Cubic Cu3RhAl4 from first principles

Cu3RhAl4 was modelled from RhAl (Pm-3m) by replacing 75% of the Rh by Cu in an ordered pattern.

We optimised the atoms and lattice with plane-wave r2SCAN in our DFT code, keeping the symmetry. We then ran RPA@r2SCAN (VASP) on the result. For comparison we relaxed it with the hybrid HSE06 (our DFT code) and PBEsol (our DFT code).

Computing times, on virtual CPUs of a shared AMD EPYC server
Method | k-points | One run
r2SCAN (our DFT code) | 10×10×10 | 33 s on 1 CPU
PBEsol (our DFT code) | 10×10×10 | 17 s on 1 CPU
r2SCAN+rVV10 (VASP) | 10×10×10 | not given
r2SCAN-L (VASP) | 10×10×10 | not given
HSE06 (our DFT code) | 8×8×8 | 25 s on 8 CPUs
HISS (our DFT code) | 8×8×8 | 24 s on 8 CPUs
RPA@r2SCAN (VASP) | n/a | not given
One run is the wall time to compute the 8-atom cell from scratch, at fixed geometry with those k-points, plus any analysis of its bands, orbitals and charges, which differs between methods. The RPA's time for a cell covers about twenty starts of its program, on the primitive cell and several k-meshes, which count as one run.

The RPA's numerical error is about 5 meV per atom in a crystal with a clear gap and 15 in one without, or at times three times that, so it doesn't resolve smaller differences. HSE06 tends to make a metal's bands too wide and its moments too large, so a GGA is often nearer to measurement. The density of states is a broadened average over interpolated bands, and can be 20% or more from the value at the Fermi level itself.

Formation energy (eV/atom): r2SCAN gives −0.474, HSE06 gives −0.513, PBEsol gives −0.443, RPA@r2SCAN gives −0.422
Volume per atom (Å³): r2SCAN gives 12.99, HSE06 gives 13.16, PBEsol gives 12.94
Bulk modulus (GPa): HSE06 gives 146, PBEsol gives 154
Density of states within 0.4 eV of E_F (states/eV per atom): r2SCAN gives 0.22, HSE06 gives 0.18, PBEsol gives 0.23
Shear modulus (GPa): PBEsol gives 60

It has no band gap in r2SCAN. It has none in HSE06 or HISS either. The machine-learned potential PET-OMat-S disagrees on the shear modulus, giving 43 GPa.

At 0 K, r2SCAN finds no imaginary vibration at the zone centre.

The crystal is cubic (Im-3m). Its primitive cell in fractional coordinates:
a, b, c = 5.13, 5.13, 5.13 Å; α, β, γ = 109.47°, 109.47°, 109.47°
Al 0.5 0 0
Al 0.5 0.5 0.5
Al 0 0 0.5
Al 0 0.5 0
Cu 0 0 0
Cu 0 0.5 0.5
Cu 0.5 0 0.5
Rh 0.5 0.5 0